W4Rh (R-3m)

This crystal was modelled from Nb4Rh (R-3m) by replacing Nb by W.

How was it computed?
r2SCAN: meta-GGA DFT (our DFT code), gave the structure
PBEsol: plane-wave DFT (our DFT code), relaxed for itself

Computing times, on virtual CPUs of a shared AMD EPYC server
Method | k-points | One run
r2SCAN (our DFT code) | 11×11×11 | 50 s on 1 CPU
PBEsol (our DFT code) | 11×11×11 | 32 s on 1 CPU
rMGGAC (VASP) | 11×11×11 | not given
r2SCAN+SOC (our DFT code) | 11×11×11 | 76 s on 2 CPUs
HSE06 (our DFT code) | 9×9×9 | 51 s on 6 CPUs
HSE12s (our DFT code) | 9×9×9 | 44 s on 6 CPUs
PBEsol+DMFT (w2dynamics) | 12×12×12 | not given
One run is the wall time to compute the 5-atom cell from scratch, at fixed geometry with those k-points, plus any analysis of its bands, orbitals and charges, which differs between methods. DMFT's k-points and times are for primitive cells, which can have fewer atoms, and one run covers its bands and all the iterations of its loop.

The plasma energy is the unscreened one, from the bands' slopes on the Fermi surface, which was sampled on a fine grid of its own, and not on the k-mesh. It is not the plasmon's energy, which is shifted by transitions between bands. Among metals that have been measured, Drude fits to optical data mostly come within 10% of such values for simple and noble metals. They are up to about 40% lower for transition metals and their compounds, and lower still for strongly correlated ones. The mean over directions is a root mean square. Spin-orbit coupling can matter with W: in tests on metals with 5d elements, it lowered the plasma energy by 5% typically and 17% at most. The resistivity is only the part that phonons cause in a perfect, ordered crystal, by the Boltzmann equation with harmonic phonons and no thermal expansion. In tests, half of 74 compounds measured 1.1 to 2 times r2SCAN's value, or 1.2 to 2.1 times PBEsol's, in part from their defects. A quarter measured more, carbides often several times as much, and a few about a third less than was computed. Spin-orbit coupling is left out, and can matter with W: in tests with Ta, W, Re, Ir and Pt, leaving it out put the resistivity 4 to 36% low. With a mean free path under about 3 nm a real metal's resistivity begins to saturate. That is left out, and may be why PBEsol puts titanium's and vanadium's about 25% high. Vanadium's is 60% high in r2SCAN, which makes its coupling too strong. The mean over directions is the inverse of the mean conductivity, and is near a polycrystal's value.

Where are the atoms?
The crystal is trigonal (R-3m). Its primitive cell in fractional coordinates:
a, b, c = 5.197, 5.197, 5.197 Å; α, β, γ = 50.95°, 50.95°, 50.95°
W 0.2052 0.2052 0.2052
W 0.7948 0.7948 0.7948
W 0.405 0.405 0.405
W 0.595 0.595 0.595
Rh 0 0 0

What does the calculation predict?
Formation energy (eV/atom): r2SCAN gives 0.185, PBEsol gives 0.167
Volume per atom (Å³): r2SCAN gives 15.61, PBEsol gives 15.40
Resistivity from phonons at 300 K (mean over directions), in μΩ cm: r2SCAN gives 47.9, PBEsol gives 46.8
Drude plasma energy (mean over directions), in eV: r2SCAN gives 5.25, PBEsol gives 5.29

It has no band gap in r2SCAN, and the states at the Fermi level are mainly W d and Rh d. It has none in HSE06 or HSE12s either. Dynamical mean-field theory (PBEsol+DMFT in w2dynamics; U = 4.5 eV and J = 0.67 eV on Rh d) describes the paramagnet at 600 K. Such results depend on U and J. The paramagnet is a Fermi liquid. It has a mass enhancement of 1.1 and no large unscreened d moment.

What is known of its stability?
At 0 K, r2SCAN finds no imaginary vibration in a supercell of 320 atoms. In r2SCAN it is unstable against its elements.